Relaxed structures: NiSnSb2

Films of NiSnSb2 with (11-20) faces were cut to different thicknesses. Each has the bulk's composition, and bare surfaces. Indices refer to the conventional cell of the ordered crystal (R3m). The in-plane lattice was held at the bulk's, and all atoms relaxed.

The (11-20) surface of NiSnSb2 (R3m), 6.3 Å film, relaxed in LDA (VASP):
12
Lattice="7.5378 -0.0025 0 -2.3099 6.8521 0 0 0 17.1726" pbc="T T F"
Sb 1.455 3.248 6.247
Sb 6.385 2.22 7.074
Sn 1.774 6.07 7.061
Ni -0.384 4.61 7.395
Ni 6.157 0.094 8.586
Sn 2.916 2.449 8.586
Sb 4.87 4.592 8.586
Sb -0.884 6.805 8.586
Ni -0.384 4.61 9.777
Sb 6.385 2.22 10.098
Sn 1.774 6.07 10.111
Sb 1.455 3.248 10.925

The (11-20) surface of NiSnSb2 (R3m), 8.3 Å film, relaxed in LDA (VASP):
16
Lattice="7.5378 -0.0025 0 -2.3099 6.8521 0 0 0 19.2589" pbc="T T F"
Sb 0.979 4.022 5.755
Sb 6.723 2.293 7.235
Sn 2.105 6.045 7.688
Sn 2.422 2.879 7.922
Ni 6.678 0.006 8.31
Ni 0.223 4.352 8.291
Sb 1.659 0.009 8.673
Sb 5.046 4.365 8.701
Sb 6.2 0.939 10.558
Sb 0.504 3.435 10.586
Ni 5.523 3.432 10.949
Ni 1.378 0.926 10.968
Sn 1.267 6.305 11.337
Sn 3.26 2.619 11.571
Sb 5.568 5.719 12.024
Sb 2.134 0.596 13.504
